Relaxed structures: Hf4Rh3Zn

Films of Hf4Rh3Zn with (100) faces were cut to different thicknesses. Each has the bulk's composition, and bare surfaces. Indices refer to the conventional cell of the ordered crystal (I4/mmm). On the cubic axes of the simpler crystal in which Zn and Rh aren't told apart, (100) is of the type {110}. The in-plane lattice was held at the bulk's, and all atoms relaxed.

Hf4Rh3Zn (I4/mmm), relaxed in PBEsol:
{"group": "I4/mmm", "cell": {"a": 4.621, "c": 12.854}, "sites": [["Hf", "8g", 0, 0.5, 0.126], ["Rh", "2a", 0, 0, 0], ["Rh", "4e", 0, 0, 0.2646], ["Zn", "2b", 0, 0, 0.5]]}

The (100) surface of Hf4Rh3Zn (I4/mmm), 4.6 Å film, relaxed in r2SCAN:
16
Lattice="13.0879 0 0 0 4.6369 0 0 0 15.3106" pbc="T T F"
Hf 1.782 0 6.399
Hf 11.306 0 6.399
Zn 0 2.318 6.371
Hf 4.933 0 6.601
Hf 8.155 0 6.601
Rh 3.267 2.318 6.733
Rh 9.821 2.318 6.733
Rh 6.544 2.318 7.055
Rh 0 0 8.256
Rh 3.277 0 8.577
Rh 9.811 0 8.577
Hf 1.611 2.318 8.709
Hf 11.477 2.318 8.709
Zn 6.544 0 8.939
Hf 4.762 2.318 8.912
Hf 8.326 2.318 8.912

The (100) surface of Hf4Rh3Zn (I4/mmm), 4.6 Å film, relaxed in PBEsol:
16
Lattice="12.8552 0 0 0 4.621 0 0 0 15.3106" pbc="T T F"
Hf 1.736 0 6.414
Hf 11.119 0 6.414
Zn 0 2.311 6.392
Hf 4.847 0 6.578
Hf 8.008 0 6.578
Rh 3.201 2.311 6.734
Rh 9.654 2.311 6.734
Rh 6.428 2.311 7.005
Rh 0 0 8.306
Rh 3.227 0 8.576
Rh 9.629 0 8.576
Hf 1.58 2.311 8.733
Hf 11.275 2.311 8.733
Zn 6.428 0 8.919
Hf 4.691 2.311 8.896
Hf 8.164 2.311 8.896

The (100) surface of Hf4Rh3Zn (I4/mmm), 6.9 Å film, relaxed in r2SCAN (doubtful: the cells may differ in a second way, such as a distortion that only some of them made, so their differences needn't come from the stated change):
24
Lattice="13.0879 0 0 0 4.6369 0 0 0 17.6212" pbc="T T F"
Zn 0 2.318 6.064
Hf 1.637 0 6.532
Hf 4.861 0 6.497
Hf 8.227 0 6.497
Hf 11.451 0 6.532
Rh 3.119 2.318 6.718
Rh 9.969 2.318 6.718
Rh 6.544 2.318 6.811
Rh 0 0 8.811
Rh 3.431 0 8.811
Zn 6.544 0 8.811
Rh 9.657 0 8.811
Hf 1.589 2.318 8.811
Hf 4.869 2.318 8.811
Hf 8.219 2.318 8.811
Hf 11.499 2.318 8.811
Rh 6.544 2.318 10.811
Rh 3.119 2.318 10.904
Rh 9.969 2.318 10.904
Hf 1.637 0 11.09
Hf 4.861 0 11.124
Hf 8.227 0 11.124
Hf 11.451 0 11.09
Zn 0 2.318 11.557

The (100) surface of Hf4Rh3Zn (I4/mmm), 6.9 Å film, relaxed in PBEsol (doubtful: the cells may differ in a second way, such as a distortion that only some of them made, so their differences needn't come from the stated change):
24
Lattice="12.8552 0 0 0 4.621 0 0 0 17.6212" pbc="T T F"
Zn 0 2.311 6.074
Hf 4.777 0 6.501
Hf 8.079 0 6.501
Hf 1.606 0 6.55
Hf 11.249 0 6.55
Rh 3.064 2.311 6.708
Rh 9.791 2.311 6.708
Rh 6.428 2.311 6.803
Rh 0 0 8.811
Rh 3.371 0 8.811
Zn 6.428 0 8.811
Rh 9.485 0 8.811
Hf 1.558 2.311 8.811
Hf 4.781 2.311 8.811
Hf 8.074 2.311 8.811
Hf 11.297 2.311 8.811
Rh 6.428 2.311 10.818
Rh 3.064 2.311 10.913
Rh 9.791 2.311 10.913
Hf 1.606 0 11.071
Hf 4.777 0 11.12
Hf 8.079 0 11.12
Hf 11.249 0 11.071
Zn 0 2.311 11.548

The (100) surface of Hf4Rh3Zn (I4/mmm), 9.2 Å film, relaxed in r2SCAN:
32
Lattice="13.0879 0 0 0 4.6369 0 0 0 19.9318" pbc="T T F"
Zn 0 2.318 6.314
Hf 1.733 0 6.42
Hf 11.355 0 6.42
Hf 4.891 0 6.496
Hf 8.197 0 6.496
Rh 3.236 2.318 6.774
Rh 9.852 2.318 6.774
Rh 6.544 2.318 6.886
Rh 0 0 8.387
Zn 6.544 0 8.694
Rh 3.461 0 8.844
Rh 9.627 0 8.844
Hf 1.599 2.318 8.751
Hf 11.489 2.318 8.751
Hf 4.889 2.318 8.894
Hf 8.199 2.318 8.894
Hf 1.655 0 11.038
Hf 11.433 0 11.038
Rh 3.083 2.318 11.088
Rh 10.005 2.318 11.088
Hf 4.945 0 11.181
Hf 8.143 0 11.181
Zn 0 2.318 11.238
Rh 6.544 2.318 11.545
Rh 0 0 13.046
Rh 3.308 0 13.158
Rh 9.78 0 13.158
Hf 1.653 2.318 13.436
Hf 11.435 2.318 13.436
Hf 4.811 2.318 13.511
Hf 8.277 2.318 13.511
Zn 6.544 0 13.618

The (100) surface of Hf4Rh3Zn (I4/mmm), 9.2 Å film, relaxed in PBEsol:
32
Lattice="12.8552 0 0 0 4.621 0 0 0 19.9318" pbc="T T F"
Zn 0 2.311 6.311
Hf 1.688 0 6.441
Hf 11.167 0 6.441
Hf 4.799 0 6.503
Hf 8.056 0 6.503
Rh 3.167 2.311 6.765
Rh 9.688 2.311 6.765
Rh 6.428 2.311 6.88
Rh 0 0 8.446
Zn 6.428 0 8.697
Rh 3.372 0 8.83
Rh 9.483 0 8.83
Hf 1.566 2.311 8.766
Hf 11.289 2.311 8.766
Hf 4.803 2.311 8.906
Hf 8.052 2.311 8.906
Hf 1.624 0 11.026
Hf 11.231 0 11.026
Rh 3.056 2.311 11.102
Rh 9.799 2.311 11.102
Hf 4.862 0 11.165
Hf 7.994 0 11.165
Zn 0 2.311 11.234
Rh 6.428 2.311 11.486
Rh 0 0 13.052
Rh 3.26 0 13.166
Rh 9.595 0 13.166
Hf 1.628 2.311 13.429
Hf 11.227 2.311 13.429
Hf 4.739 2.311 13.491
Hf 8.116 2.311 13.491
Zn 6.428 0 13.621

The (100) surface of Hf4Rh3Zn (I4/mmm), 11.6 Å film, relaxed in r2SCAN (doubtful: the cells may differ in a second way, such as a distortion that only some of them made, so their differences needn't come from the stated change):
40
Lattice="13.0879 0 0 0 4.6369 0 0 0 22.2424" pbc="T T F"
Zn 0 2.318 6.043
Hf 1.642 0 6.528
Hf 4.862 0 6.481
Hf 8.226 0 6.481
Hf 11.446 0 6.528
Rh 3.167 2.318 6.737
Rh 9.921 2.318 6.737
Rh 6.544 2.318 6.836
Zn 6.544 0 8.701
Rh 0 0 8.772
Rh 3.465 0 8.823
Rh 9.623 0 8.823
Hf 1.604 2.318 8.777
Hf 4.878 2.318 8.822
Hf 8.21 2.318 8.822
Hf 11.484 2.318 8.777
Hf 1.648 0 11.121
Hf 4.926 0 11.121
Hf 8.162 0 11.121
Hf 11.44 0 11.121
Zn 0 2.318 11.121
Rh 3.006 2.318 11.121
Rh 6.544 2.318 11.121
Rh 10.081 2.318 11.121
Rh 3.465 0 13.419
Rh 9.623 0 13.419
Hf 4.878 2.318 13.421
Hf 8.21 2.318 13.421
Rh 0 0 13.47
Zn 6.544 0 13.541
Hf 1.604 2.318 13.465
Hf 11.484 2.318 13.465
Rh 6.544 2.318 15.406
Rh 3.167 2.318 15.505
Rh 9.921 2.318 15.505
Hf 1.642 0 15.715
Hf 11.446 0 15.715
Hf 4.862 0 15.762
Hf 8.226 0 15.762
Zn 0 2.318 16.2

The (100) surface of Hf4Rh3Zn (I4/mmm), 11.6 Å film, relaxed in PBEsol (doubtful: the cells may differ in a second way, such as a distortion that only some of them made, so their differences needn't come from the stated change):
40
Lattice="12.8552 0 0 0 4.621 0 0 0 22.2424" pbc="T T F"
Zn 0 2.311 6.035
Hf 4.776 0 6.488
Hf 8.079 0 6.488
Hf 1.604 0 6.559
Hf 11.251 0 6.559
Rh 3.112 2.311 6.724
Rh 9.743 2.311 6.724
Rh 6.428 2.311 6.833
Zn 6.428 0 8.711
Rh 0 0 8.819
Rh 3.38 0 8.79
Rh 9.475 0 8.79
Hf 1.575 2.311 8.79
Hf 4.787 2.311 8.836
Hf 8.068 2.311 8.836
Hf 11.28 2.311 8.79
Hf 1.62 0 11.121
Hf 4.832 0 11.121
Hf 8.023 0 11.121
Hf 11.235 0 11.121
Zn 0 2.311 11.121
Rh 2.994 2.311 11.121
Rh 6.428 2.311 11.121
Rh 9.861 2.311 11.121
Rh 0 0 13.423
Hf 4.787 2.311 13.406
Hf 8.068 2.311 13.406
Rh 3.38 0 13.452
Zn 6.428 0 13.531
Rh 9.475 0 13.452
Hf 1.575 2.311 13.452
Hf 11.28 2.311 13.452
Rh 6.428 2.311 15.409
Rh 3.112 2.311 15.518
Rh 9.743 2.311 15.518
Hf 1.604 0 15.683
Hf 11.251 0 15.683
Hf 4.776 0 15.754
Hf 8.079 0 15.754
Zn 0 2.311 16.208
